Relaxed structures: Rb2MnF5

In Rb2MnF5, one Mn atom in 4 was replaced by Co, Ge or Pb. All runs used one cell of 32 atoms, in which the atoms and the lattice relaxed.

Rb2MnF5 (P4/mmm), spin-polarized, relaxed in HISS:
{"group": "P4/mmm", "cell": {"a": 6.106, "c": 4.145}, "sites": [["F", "1b", 0, 0, 0.5], ["F", "4j", 0.2144, 0.2144, 0], ["Mn", "1a", 0, 0, 0], ["Rb", "2e", 0, 0.5, 0.5]]}

Co substituting for Mn in Rb2MnF5 (P4/mmm), 1 in 4, spin-polarized, relaxed in PBEsol:
{"group": "P4/mmm", "cell": {"a": 8.567, "c": 8.138}, "sites": [["Co", "1a", 0, 0, 0], ["F", "2g", 0, 0, 0.2468], ["F", "2h", 0.5, 0.5, 0.2585], ["F", "4l", 0, 0.2257, 0], ["F", "4m", 0, 0.2162, 0.5], ["F", "4n", 0.2845, 0.5, 0], ["F", "4o", 0.2853, 0.5, 0.5], ["Mn", "1b", 0, 0, 0.5], ["Mn", "1c", 0.5, 0.5, 0], ["Mn", "1d", 0.5, 0.5, 0.5], ["Rb", "8r", 0.2453, 0.2453, 0.2429]]}

Co substituting for Mn in Rb2MnF5 (P4/mmm), 1 in 4, spin-polarized, relaxed in r2SCAN (doubtful: the run may have ended in a false, metastable or unconverged electronic or spin state):
{"group": "P4/mmm", "cell": {"a": 8.584, "c": 8.154}, "sites": [["Co", "1a", 0, 0, 0], ["F", "2g", 0, 0, 0.245], ["F", "2h", 0.5, 0.5, 0.2574], ["F", "4l", 0, 0.224, 0], ["F", "4m", 0, 0.2164, 0.5], ["F", "4n", 0.2843, 0.5, 0], ["F", "4o", 0.2852, 0.5, 0.5], ["Mn", "1b", 0, 0, 0.5], ["Mn", "1c", 0.5, 0.5, 0], ["Mn", "1d", 0.5, 0.5, 0.5], ["Rb", "8r", 0.2463, 0.2463, 0.2442]]}

Ge substituting for Mn in Rb2MnF5 (P4/mmm), 1 in 4, spin-polarized, relaxed in PBEsol:
{"group": "P4/mmm", "cell": {"a": 8.637, "c": 8.193}, "sites": [["F", "2g", 0, 0, 0.2493], ["F", "2h", 0.5, 0.5, 0.2761], ["F", "4l", 0, 0.221, 0], ["F", "4m", 0, 0.2187, 0.5], ["F", "4n", 0.2758, 0.5, 0], ["F", "4o", 0.2906, 0.5, 0.5], ["Ge", "1d", 0.5, 0.5, 0.5], ["Mn", "1a", 0, 0, 0], ["Mn", "1b", 0, 0, 0.5], ["Mn", "1c", 0.5, 0.5, 0], ["Rb", "8r", 0.2432, 0.2432, 0.239]]}

Ge substituting for Mn in Rb2MnF5 (P4/mmm), 1 in 4, spin-polarized, relaxed in r2SCAN:
{"group": "P4/mmm", "cell": {"a": 8.659, "c": 8.197}, "sites": [["F", "2g", 0, 0, 0.2496], ["F", "2h", 0.5, 0.5, 0.278], ["F", "4l", 0, 0.216, 0], ["F", "4m", 0, 0.2158, 0.5], ["F", "4n", 0.2667, 0.5, 0], ["F", "4o", 0.2924, 0.5, 0.5], ["Ge", "1d", 0.5, 0.5, 0.5], ["Mn", "1a", 0, 0, 0], ["Mn", "1b", 0, 0, 0.5], ["Mn", "1c", 0.5, 0.5, 0], ["Rb", "8r", 0.247, 0.247, 0.2368]]}

Ge substituting for Mn in Rb2MnF5 (P4/mmm), 1 in 4, spin-polarized, relaxed in HISS:
{"group": "P4/mmm", "cell": {"a": 8.776, "c": 8.191}, "sites": [["F", "2g", 0, 0, 0.2491], ["F", "2h", 0.5, 0.5, 0.2796], ["F", "4l", 0, 0.2109, 0], ["F", "4m", 0, 0.2115, 0.5], ["F", "4n", 0.2673, 0.5, 0], ["F", "4o", 0.2967, 0.5, 0.5], ["Ge", "1d", 0.5, 0.5, 0.5], ["Mn", "1a", 0, 0, 0], ["Mn", "1b", 0, 0, 0.5], ["Mn", "1c", 0.5, 0.5, 0], ["Rb", "8r", 0.2476, 0.2476, 0.2349]]}

Pb substituting for Mn in Rb2MnF5 (P4/mmm), 1 in 4, spin-polarized, relaxed in PBEsol:
32
Lattice="-0.0133 -0.0193 -8.2319 -6.1903 6.1932 0.0044 6.3734 6.3763 0.0241" pbc="T T T"
F 4.683 4.702 -8.21
F -1.241 4.964 -8.209
F -1.226 7.575 -8.165
F -1.637 1.632 -7.949
Rb 0.031 3.224 -6.281
Rb -2.937 6.306 -6.261
Rb 3.118 6.316 -6.285
Rb 0.073 9.284 -6.278
F 0.131 6.224 -6.182
F 0.655 12.064 -5.806
F 5.157 7.549 -4.737
F -1.232 7.585 -4.182
F 1.267 1.281 -4.128
F -1.236 4.96 -4.105
Mn 0.079 6.273 -4.104
Mn 6.361 6.365 -4.094
F 1.394 7.586 -4.103
F -1.109 11.265 -4.08
F 1.39 4.961 -4.026
F -5 4.997 -3.471
F 5.876 6.859 -2.378
F 0.027 6.322 -2.026
Rb 0.085 3.262 -1.93
Rb -2.961 6.23 -1.923
Rb 3.095 6.24 -1.948
Rb 0.127 9.322 -1.927
F 1.794 10.914 -0.259
F 1.383 4.971 -0.043
Mn 0.086 6.283 0.012
Pb 6.367 6.374 0.022
F 1.399 7.582 0.001
F -4.525 7.844 0.001

Pb substituting for Mn in Rb2MnF5 (P4/mmm), 1 in 4, spin-polarized, relaxed in r2SCAN:
32
Lattice="-0.0169 -0.0193 -8.2581 -6.2163 6.2204 0.0017 6.3632 6.3673 0.027" pbc="T T T"
F -1.268 4.967 -8.233
F -1.254 7.591 -8.208
F -1.65 1.639 -8.039
Rb 0.034 3.241 -6.298
Rb -2.956 6.3 -6.284
Rb 3.087 6.291 -6.302
Rb 0.077 9.29 -6.304
F 0.093 6.253 -6.182
F 0.591 12.106 -5.809
F 5.138 7.539 -4.727
F -1.257 7.602 -4.166
F 1.258 1.28 -4.147
F -1.263 4.964 -4.118
F 1.375 4.962 -4.068
Mn 0.059 6.282 -4.117
Mn 6.349 6.356 -4.104
F 1.381 7.6 -4.116
F -1.14 11.284 -4.087
F -5.02 5.025 -3.507
F 5.89 6.826 -2.399
F 0.025 6.312 -2.052
Rb 3.074 6.265 -1.951
Rb 0.041 3.274 -1.93
Rb -2.969 6.273 -1.932
Rb 0.083 9.324 -1.936
F 1.768 10.925 -0.195
F 4.687 4.708 0.021
F 1.372 4.974 -0.026
Mn 0.067 6.292 0.012
Pb 6.357 6.365 0.025
F 1.386 7.597 -0.001
F -4.552 7.876 0.003

Pb substituting for Mn in Rb2MnF5 (P4/mmm), 1 in 4, spin-polarized, relaxed in HSE06:
32
Lattice="-0.0347 -0.0277 -8.3064 -6.3361 6.3405 -0.0054 6.49 6.4944 0.0469" pbc="T T T"
F 4.759 4.821 -8.263
F -1.289 5.091 -8.267
F -1.259 7.711 -8.226
F -1.652 1.655 -8.081
Rb 3.128 6.457 -6.351
Rb -0.016 3.308 -6.342
Rb -3.024 6.462 -6.318
Rb 0.045 9.467 -6.346
F 0.112 6.349 -6.216
F 0.641 12.286 -5.775
F 5.277 7.623 -4.819
F 1.236 1.276 -4.179
F -1.261 7.715 -4.217
F -1.264 5.083 -4.136
F 1.368 5.088 -4.053
Mn 0.053 6.401 -4.135
Mn 6.467 6.478 -4.109
F 1.371 7.72 -4.134
F -1.129 11.527 -4.091
F -5.17 5.18 -3.451
F -0.535 0.517 -2.495
F -0.005 6.454 -2.054
Rb 3.131 6.341 -1.952
Rb 0.062 3.336 -1.923
Rb -3.021 6.346 -1.919
Rb 0.123 9.495 -1.928
F 1.758 11.148 -0.189
F 1.366 5.092 -0.044
Mn 0.071 6.415 0.018
Pb 6.484 6.492 0.044
F 1.395 7.712 -0.003
F -4.652 7.982 -0.007
